Relaxed structures: SrAcFeO4

In SrAcFeO4, one Fe atom in 5 was replaced by Co, Zn or Sn. All runs used one cell of 35 atoms, in which the atoms and the lattice relaxed.

SrAcFeO4 (I4mm), spin-polarized, relaxed in r2SCAN:
{"group": "I4mm", "cell": {"a": 3.888, "c": 13.103}, "sites": [["Ac", "2a", 0, 0, 0.7171], ["Fe", "2a", 0, 0, 0.3727], ["O", "2a", 0, 0, 0.1861], ["O", "2a", 0, 0, 0.5239], ["O", "4b", 0, 0.5, 0.3558], ["Sr", "2a", 0, 0, 0.999]]}

SrAcFeO4 (I4mm), spin-polarized, relaxed in PBEsol (doubtful):
{"group": "I4mm", "cell": {"a": 3.787, "c": 13.083}, "sites": [["Ac", "2a", 0, 0, 0.7141], ["Fe", "2a", 0, 0, 0.3645], ["O", "2a", 0, 0, 0.1895], ["O", "2a", 0, 0, 0.5278], ["O", "4b", 0, 0.5, 0.358], ["Sr", "2a", 0, 0, 0.9986]]}

Co substituting for Fe in SrAcFeO4 (I4mm), 1 in 5, spin-polarized, relaxed in r2SCAN:
{"group": "I4", "cell": {"a": 8.684, "c": 12.984}, "sites": [["Ac", "2a", 0, 0, 0.6848], ["Ac", "8c", 0.1007, 0.6982, 0.1819], ["Co", "2a", 0, 0, 0.0404], ["Fe", "8c", 0.1028, 0.6996, 0.5267], ["O", "2a", 0, 0, 0.1999], ["O", "2a", 0, 0, 0.8846], ["O", "4b", 0, 0.5, 0.0437], ["O", "8c", 0.099, 0.1976, 0.0437], ["O", "8c", 0.0991, 0.7014, 0.7134], ["O", "8c", 0.0993, 0.1998, 0.5446], ["O", "8c", 0.1011, 0.7035, 0.3752], ["Sr", "2a", 0, 0, 0.3994], ["Sr", "8c", 0.0977, 0.7066, 0.9023]]}

Co substituting for Fe in SrAcFeO4 (I4mm), 1 in 5, spin-polarized, relaxed in PBEsol:
{"group": "I4", "cell": {"a": 8.498, "c": 12.938}, "sites": [["Ac", "2a", 0, 0, 0.887], ["Ac", "8c", 0.1003, 0.6994, 0.3842], ["Co", "2a", 0, 0, 0.239], ["Fe", "8c", 0.1006, 0.6993, 0.7345], ["O", "2a", 0, 0, 0.0818], ["O", "2a", 0, 0, 0.4003], ["O", "4b", 0, 0.5, 0.2395], ["O", "8c", 0.098, 0.1998, 0.7426], ["O", "8c", 0.0989, 0.7019, 0.9107], ["O", "8c", 0.1009, 0.201, 0.2435], ["O", "8c", 0.1012, 0.7036, 0.5722], ["Sr", "2a", 0, 0, 0.6003], ["Sr", "8c", 0.0999, 0.7018, 0.1024]]}

Zn substituting for Fe in SrAcFeO4 (I4mm), 1 in 5, spin-polarized, relaxed in r2SCAN:
{"group": "I4", "cell": {"a": 8.64, "c": 13.223}, "sites": [["Ac", "2a", 0, 0, 0.6845], ["Ac", "8c", 0.0984, 0.7018, 0.1833], ["Fe", "8c", 0.1007, 0.6999, 0.5266], ["O", "2a", 0, 0, 0.2186], ["O", "2a", 0, 0, 0.8696], ["O", "4b", 0, 0.5, 0.0427], ["O", "8c", 0.0976, 0.6987, 0.7144], ["O", "8c", 0.0993, 0.1995, 0.5433], ["O", "8c", 0.1001, 0.7003, 0.377], ["O", "8c", 0.1036, 0.2054, 0.0458], ["Sr", "2a", 0, 0, 0.4015], ["Sr", "8c", 0.0979, 0.704, 0.9005], ["Zn", "2a", 0, 0, 0.0247]]}

Zn substituting for Fe in SrAcFeO4 (I4mm), 1 in 5, spin-polarized, relaxed in PBEsol:
{"group": "I4", "cell": {"a": 8.508, "c": 13.064}, "sites": [["Ac", "2a", 0, 0, 0.6857], ["Ac", "8c", 0.0984, 0.7023, 0.185], ["Fe", "8c", 0.0977, 0.7005, 0.5346], ["O", "2a", 0, 0, 0.2148], ["O", "2a", 0, 0, 0.8697], ["O", "4b", 0, 0.5, 0.0403], ["O", "8c", 0.0969, 0.7009, 0.7106], ["O", "8c", 0.0987, 0.2003, 0.5415], ["O", "8c", 0.0992, 0.7014, 0.374], ["O", "8c", 0.1047, 0.2083, 0.0459], ["Sr", "2a", 0, 0, 0.4011], ["Sr", "8c", 0.0994, 0.6995, 0.9013], ["Zn", "2a", 0, 0, 0.0242]]}

Sn substituting for Fe in SrAcFeO4 (I4mm), 1 in 5, spin-polarized, relaxed in r2SCAN:
{"group": "I4", "cell": {"a": 8.837, "c": 13.005}, "sites": [["Ac", "2a", 0, 0, 0.8816], ["Ac", "8c", 0.1051, 0.6898, 0.3827], ["Fe", "8c", 0.0964, 0.7024, 0.7258], ["O", "2a", 0, 0, 0.0783], ["O", "2a", 0, 0, 0.4046], ["O", "4b", 0, 0.5, 0.2444], ["O", "8c", 0.0931, 0.7005, 0.9153], ["O", "8c", 0.0972, 0.7022, 0.5737], ["O", "8c", 0.1005, 0.204, 0.2459], ["O", "8c", 0.1016, 0.1985, 0.7446], ["Sn", "2a", 0, 0, 0.2382], ["Sr", "2a", 0, 0, 0.5983], ["Sr", "8c", 0.1025, 0.6956, 0.1017]]}

Sn substituting for Fe in SrAcFeO4 (I4mm), 1 in 5, spin-polarized, relaxed in PBEsol:
{"group": "I4", "cell": {"a": 8.624, "c": 13.085}, "sites": [["Ac", "2a", 0, 0, 0.6843], ["Ac", "8c", 0.1052, 0.6927, 0.1855], ["Fe", "8c", 0.0936, 0.7021, 0.534], ["O", "2a", 0, 0, 0.2021], ["O", "2a", 0, 0, 0.877], ["O", "4b", 0, 0.5, 0.0401], ["O", "8c", 0.0952, 0.7031, 0.7145], ["O", "8c", 0.0971, 0.7037, 0.3694], ["O", "8c", 0.1003, 0.1975, 0.5422], ["O", "8c", 0.1029, 0.2086, 0.0461], ["Sn", "2a", 0, 0, 0.0347], ["Sr", "2a", 0, 0, 0.3984], ["Sr", "8c", 0.1061, 0.6905, 0.901]]}
